Relaxed structures: Na2MoO4

In Na2MoO4, one Mo atom in 8 was replaced by V, Nb or Ta. All runs used one cell of 56 atoms, in which the atoms and the lattice relaxed.

V substituting for Mo in Na2MoO4 (Fd-3m), 1 in 8, spin-polarized, relaxed in r2SCAN:
{"group": "P-43m", "cell": {"a": 9.053}, "sites": [["Mo", "3c", 0, 0.5, 0.5], ["Mo", "4e", 0.2494, 0.2494, 0.7506], ["Na", "4e", 0.375, 0.375, 0.375], ["Na", "12i", 0.1244, 0.1244, 0.3739], ["O", "4e", 0.1094, 0.1094, 0.1094], ["O", "4e", 0.3625, 0.3625, 0.6375], ["O", "12i", 0.113, 0.3868, 0.3868], ["O", "12i", 0.1368, 0.1368, 0.6366], ["V", "1a", 0, 0, 0]]}

V substituting for Mo in Na2MoO4 (Fd-3m), 1 in 8, spin-polarized, relaxed in PBEsol:
{"group": "P-43m", "cell": {"a": 9.073}, "sites": [["Mo", "3c", 0, 0.5, 0.5], ["Mo", "4e", 0.2495, 0.2495, 0.7505], ["Na", "4e", 0.3749, 0.3749, 0.3749], ["Na", "12i", 0.1243, 0.1243, 0.3737], ["O", "4e", 0.1092, 0.1092, 0.1092], ["O", "4e", 0.3624, 0.3624, 0.6376], ["O", "12i", 0.1128, 0.387, 0.387], ["O", "12i", 0.1371, 0.1371, 0.6367], ["V", "1a", 0, 0, 0]]}

Nb substituting for Mo in Na2MoO4 (Fd-3m), 1 in 8, spin-polarized, relaxed in r2SCAN:
{"group": "P-43m", "cell": {"a": 9.086}, "sites": [["Mo", "3c", 0, 0.5, 0.5], ["Mo", "4e", 0.25, 0.25, 0.75], ["Na", "4e", 0.3748, 0.3748, 0.3748], ["Na", "12i", 0.1258, 0.1258, 0.3757], ["Nb", "1a", 0, 0, 0], ["O", "4e", 0.1179, 0.1179, 0.1179], ["O", "4e", 0.3628, 0.3628, 0.6372], ["O", "12i", 0.113, 0.3875, 0.3875], ["O", "12i", 0.1373, 0.1373, 0.6374]]}

Nb substituting for Mo in Na2MoO4 (Fd-3m), 1 in 8, spin-polarized, relaxed in PBEsol:
{"group": "P-43m", "cell": {"a": 9.104}, "sites": [["Mo", "3c", 0, 0.5, 0.5], ["Mo", "4e", 0.2502, 0.2502, 0.7498], ["Na", "4e", 0.3748, 0.3748, 0.3748], ["Na", "12i", 0.1256, 0.1256, 0.375], ["Nb", "1a", 0, 0, 0], ["O", "4e", 0.1176, 0.1176, 0.1176], ["O", "4e", 0.3628, 0.3628, 0.6372], ["O", "12i", 0.1128, 0.3876, 0.3876], ["O", "12i", 0.1376, 0.1376, 0.6373]]}

Ta substituting for Mo in Na2MoO4 (Fd-3m), 1 in 8, spin-polarized, relaxed in r2SCAN:
{"group": "P-43m", "cell": {"a": 9.086}, "sites": [["Mo", "3c", 0, 0.5, 0.5], ["Mo", "4e", 0.2501, 0.2501, 0.7499], ["Na", "4e", 0.3748, 0.3748, 0.3748], ["Na", "12i", 0.1258, 0.1258, 0.3756], ["O", "4e", 0.118, 0.118, 0.118], ["O", "4e", 0.3628, 0.3628, 0.6372], ["O", "12i", 0.113, 0.3875, 0.3875], ["O", "12i", 0.1373, 0.1373, 0.6374], ["Ta", "1a", 0, 0, 0]]}

Ta substituting for Mo in Na2MoO4 (Fd-3m), 1 in 8, spin-polarized, relaxed in PBEsol:
{"group": "P-43m", "cell": {"a": 9.105}, "sites": [["Mo", "3c", 0, 0.5, 0.5], ["Mo", "4e", 0.2502, 0.2502, 0.7498], ["Na", "4e", 0.3748, 0.3748, 0.3748], ["Na", "12i", 0.1257, 0.1257, 0.3751], ["O", "4e", 0.1178, 0.1178, 0.1178], ["O", "4e", 0.3628, 0.3628, 0.6372], ["O", "12i", 0.1128, 0.3877, 0.3877], ["O", "12i", 0.1376, 0.1376, 0.6374], ["Ta", "1a", 0, 0, 0]]}
